Relaxed structures: Sb4P3I3

Hydrostatic pressure was applied to Sb4P3I3. The atoms and the lattice relaxed at each pressure.

Sb4P3I3 (Pm), unstable to distortion according to a learned potential, relaxed in PBEsol (VASP):
{"group": "Pm", "cell": {"a": 11.494, "b": 3.939, "c": 12.768, "beta": 93.38}, "sites": [["I", "1a", 0.0723, 0, 0.0487], ["I", "1a", 0.2631, 0, 0.8321], ["I", "1b", 0.0872, 0.5, 0.6127], ["I", "1b", 0.3904, 0.5, 0.5882], ["I", "1b", 0.5272, 0.5, 0.9178], ["I", "1b", 0.8279, 0.5, 0.8695], ["P", "1a", 0.439, 0, 0.1777], ["P", "1a", 0.643, 0, 0.4478], ["P", "1a", 0.8222, 0, 0.6304], ["P", "1a", 0.9642, 0, 0.3528], ["P", "1b", 0.1871, 0.5, 0.2452], ["P", "1b", 0.7009, 0.5, 0.2363], ["Sb", "1a", 0.1895, 0, 0.3785], ["Sb", "1a", 0.5952, 0, 0.6412], ["Sb", "1a", 0.6427, 0, 0.106], ["Sb", "1a", 0.9937, 0, 0.7811], ["Sb", "1b", 0.3298, 0.5, 0.0735], ["Sb", "1b", 0.5243, 0.5, 0.3537], ["Sb", "1b", 0.8447, 0.5, 0.4949], ["Sb", "1b", 0.9555, 0.5, 0.212]]}

Sb4P3I3 (Pm), at 1 GPa, relaxed in PBEsol (VASP):
{"group": "Pm", "cell": {"a": 11.467, "b": 3.912, "c": 12.352, "beta": 92.69}, "sites": [["I", "1a", 0.0809, 0, 0.0478], ["I", "1a", 0.267, 0, 0.8254], ["I", "1b", 0.0811, 0.5, 0.6132], ["I", "1b", 0.3824, 0.5, 0.5788], ["I", "1b", 0.5296, 0.5, 0.903], ["I", "1b", 0.8309, 0.5, 0.8854], ["P", "1a", 0.4432, 0, 0.1711], ["P", "1a", 0.6408, 0, 0.4487], ["P", "1a", 0.8149, 0, 0.6423], ["P", "1a", 0.9618, 0, 0.3575], ["P", "1b", 0.1916, 0.5, 0.2471], ["P", "1b", 0.7061, 0.5, 0.2317], ["Sb", "1a", 0.1876, 0, 0.385], ["Sb", "1a", 0.5867, 0, 0.648], ["Sb", "1a", 0.6489, 0, 0.0977], ["Sb", "1a", 0.9946, 0, 0.7894], ["Sb", "1b", 0.3341, 0.5, 0.0637], ["Sb", "1b", 0.524, 0.5, 0.35], ["Sb", "1b", 0.8357, 0.5, 0.5008], ["Sb", "1b", 0.9581, 0.5, 0.2133]]}

Sb4P3I3 (Pm), at 2 GPa, relaxed in PBEsol (VASP):
{"group": "Pm", "cell": {"a": 11.435, "b": 3.886, "c": 12.111, "beta": 92.14}, "sites": [["I", "1a", 0.0877, 0, 0.0474], ["I", "1a", 0.2696, 0, 0.8192], ["I", "1b", 0.0775, 0.5, 0.6121], ["I", "1b", 0.3777, 0.5, 0.5716], ["I", "1b", 0.5318, 0.5, 0.8954], ["I", "1b", 0.8344, 0.5, 0.8961], ["P", "1a", 0.4445, 0, 0.1691], ["P", "1a", 0.6398, 0, 0.4488], ["P", "1a", 0.8108, 0, 0.6501], ["P", "1a", 0.9591, 0, 0.3598], ["P", "1b", 0.1938, 0.5, 0.2479], ["P", "1b", 0.7097, 0.5, 0.2296], ["Sb", "1a", 0.1855, 0, 0.3882], ["Sb", "1a", 0.582, 0, 0.6518], ["Sb", "1a", 0.6518, 0, 0.094], ["Sb", "1a", 0.9959, 0, 0.7931], ["Sb", "1b", 0.3362, 0.5, 0.0594], ["Sb", "1b", 0.5237, 0.5, 0.3483], ["Sb", "1b", 0.8297, 0.5, 0.5048], ["Sb", "1b", 0.9588, 0.5, 0.2135]]}

Sb4P3I3 (Pm), at 3 GPa, relaxed in PBEsol (VASP):
{"group": "Pm", "cell": {"a": 11.339, "b": 3.868, "c": 11.989, "beta": 92.26}, "sites": [["I", "1a", 0.0908, 0, 0.048], ["I", "1a", 0.2724, 0, 0.8179], ["I", "1b", 0.0761, 0.5, 0.6112], ["I", "1b", 0.3757, 0.5, 0.5721], ["I", "1b", 0.5344, 0.5, 0.8933], ["I", "1b", 0.8364, 0.5, 0.8998], ["P", "1a", 0.4461, 0, 0.1661], ["P", "1a", 0.636, 0, 0.4484], ["P", "1a", 0.8087, 0, 0.6511], ["P", "1a", 0.9585, 0, 0.3614], ["P", "1b", 0.1972, 0.5, 0.2495], ["P", "1b", 0.7106, 0.5, 0.2318], ["Sb", "1a", 0.1866, 0, 0.3911], ["Sb", "1a", 0.5792, 0, 0.654], ["Sb", "1a", 0.656, 0, 0.0937], ["Sb", "1a", 0.9962, 0, 0.793], ["Sb", "1b", 0.3366, 0.5, 0.0548], ["Sb", "1b", 0.5184, 0.5, 0.3457], ["Sb", "1b", 0.8246, 0.5, 0.5031], ["Sb", "1b", 0.9597, 0.5, 0.214]]}

Sb4P3I3 (Pm), at 4 GPa, relaxed in PBEsol (VASP):
{"group": "Pm", "cell": {"a": 11.254, "b": 3.852, "c": 11.888, "beta": 92.38}, "sites": [["I", "1a", 0.0937, 0, 0.0486], ["I", "1a", 0.2747, 0, 0.8165], ["I", "1b", 0.0748, 0.5, 0.6107], ["I", "1b", 0.3741, 0.5, 0.572], ["I", "1b", 0.5369, 0.5, 0.8917], ["I", "1b", 0.8386, 0.5, 0.9033], ["P", "1a", 0.4473, 0, 0.1635], ["P", "1a", 0.6327, 0, 0.4478], ["P", "1a", 0.8071, 0, 0.6522], ["P", "1a", 0.9575, 0, 0.3629], ["P", "1b", 0.2004, 0.5, 0.2511], ["P", "1b", 0.7113, 0.5, 0.2335], ["Sb", "1a", 0.1871, 0, 0.3936], ["Sb", "1a", 0.5769, 0, 0.6554], ["Sb", "1a", 0.6594, 0, 0.0935], ["Sb", "1a", 0.9966, 0, 0.7932], ["Sb", "1b", 0.3366, 0.5, 0.0508], ["Sb", "1b", 0.5137, 0.5, 0.3431], ["Sb", "1b", 0.8201, 0.5, 0.5019], ["Sb", "1b", 0.9604, 0.5, 0.2146]]}
